Relaxed structures: Mo2SeTe3

In Mo2SeTe3, one Se atom in 4 was replaced by P, As or Sb. All runs used one cell of 24 atoms, in which the atoms and the lattice relaxed.

P substituting for Se in Mo2SeTe3 (P3m1), 1 in 4, relaxed in rev-vdW-DF2 (VASP):
{"group": "P3m1", "cell": {"a": 6.962, "c": 13.569}, "sites": [["Mo", "1a", 0, 0, 0.2432], ["Mo", "1c", "2/3", "1/3", 0.766], ["Mo", "3d", 0.0006, 0.5003, 0.2422], ["Mo", "3d", 0.1643, 0.3287, 0.7655], ["P", "1a", 0, 0, 0.8687], ["Se", "3d", 0.0011, 0.5005, 0.8816], ["Te", "1a", 0, 0, 0.6264], ["Te", "1c", "2/3", "1/3", 0.1079], ["Te", "1c", "2/3", "1/3", 0.3773], ["Te", "3d", 0.1657, 0.3314, 0.1073], ["Te", "3d", 0.167, 0.3339, 0.3779], ["Te", "3d", 0.5007, 0.0013, 0.629]]}

Sb substituting for Se in Mo2SeTe3 (P3m1), 1 in 4, relaxed in rev-vdW-DF2 (VASP):
{"group": "P3m1", "cell": {"a": 7.001, "c": 13.632}, "sites": [["Mo", "1a", 0, 0, 0.2434], ["Mo", "1c", "2/3", "1/3", 0.7625], ["Mo", "3d", 0.1707, 0.3414, 0.7613], ["Mo", "3d", 0.5001, 0.0003, 0.2433], ["Sb", "1a", 0, 0, 0.8928], ["Se", "3d", 0.0005, 0.5003, 0.8777], ["Te", "1a", 0, 0, 0.6312], ["Te", "1c", "2/3", "1/3", 0.1091], ["Te", "1c", "2/3", "1/3", 0.3774], ["Te", "3d", 0.1663, 0.3325, 0.1097], ["Te", "3d", 0.1667, 0.3333, 0.3776], ["Te", "3d", 0.5012, 0.0024, 0.625]]}
